Relaxed structures: WMoO6

Biaxial strain was applied to WMoO6 in the (001) plane. Positive strain is tensile. Indices refer to the conventional cell of the ordered crystal (Pmm2). The atoms and the rest of the lattice relaxed, so that the only stress is the imposed one.

WMoO6 (Pmm2), -2.4% biaxial strain in the (001) plane, relaxed in PBE (VASP):
{"group": "Pmm2", "cell": {"a": 3.7, "b": 7.354, "c": 4.221}, "sites": [["Mo", "1b", 0, 0.5, 0.901], ["O", "1a", 0, 0, 0.5084], ["O", "1b", 0, 0.5, 0.4972], ["O", "1c", 0.5, 0, 0.0099], ["O", "1d", 0.5, 0.5, 0.9851], ["O", "2g", 0, 0.2511, 0.0016], ["W", "1a", 0, 0, 0.0952]]}

WMoO6 (Pmm2), -1.2% biaxial strain in the (001) plane, relaxed in PBE (VASP):
{"group": "Pmm2", "cell": {"a": 3.745, "b": 7.444, "c": 4.109}, "sites": [["Mo", "1b", 0, 0.5, 0.9114], ["O", "1a", 0, 0, 0.5107], ["O", "1b", 0, 0.5, 0.495], ["O", "1c", 0.5, 0, 0.0123], ["O", "1d", 0.5, 0.5, 0.9849], ["O", "2g", 0, 0.251, 0.001], ["W", "1a", 0, 0, 0.0838]]}

WMoO6 (Pmm2), +1.2% biaxial strain in the (001) plane, relaxed in PBE (VASP):
{"group": "Pmm2", "cell": {"a": 3.836, "b": 7.625, "c": 3.992}, "sites": [["Mo", "1b", 0, 0.5, 0.9303], ["O", "1a", 0, 0, 0.507], ["O", "1b", 0, 0.5, 0.499], ["O", "1c", 0.5, 0, 0.0119], ["O", "1d", 0.5, 0.5, 0.9882], ["O", "2g", 0, 0.2507, 0.0005], ["W", "1a", 0, 0, 0.0628]]}

WMoO6 (Pmm2), +2.4% biaxial strain in the (001) plane, relaxed in PBE (VASP):
{"group": "Pmm2", "cell": {"a": 3.882, "b": 7.715, "c": 3.955}, "sites": [["Mo", "1b", 0, 0.5, 0.9382], ["O", "1a", 0, 0, 0.5045], ["O", "1b", 0, 0.5, 0.5018], ["O", "1c", 0.5, 0, 0.0101], ["O", "1d", 0.5, 0.5, 0.9906], ["O", "2g", 0, 0.2505, 0.0004], ["W", "1a", 0, 0, 0.0539]]}

WMoO6 (Pmm2), +2.4% biaxial strain in the (001) plane, other dimensions held, relaxed in PBE (VASP):
{"group": "Pmm2", "cell": {"a": 3.882, "b": 7.715, "c": 4.04}, "sites": [["Mo", "1b", 0, 0.5, 0.9336], ["O", "1a", 0, 0, 0.4981], ["O", "1b", 0, 0.5, 0.5082], ["O", "1c", 0.5, 0, 0.0101], ["O", "1d", 0.5, 0.5, 0.9902], ["O", "2g", 0, 0.2504, 0.9999], ["W", "1a", 0, 0, 0.0601]]}
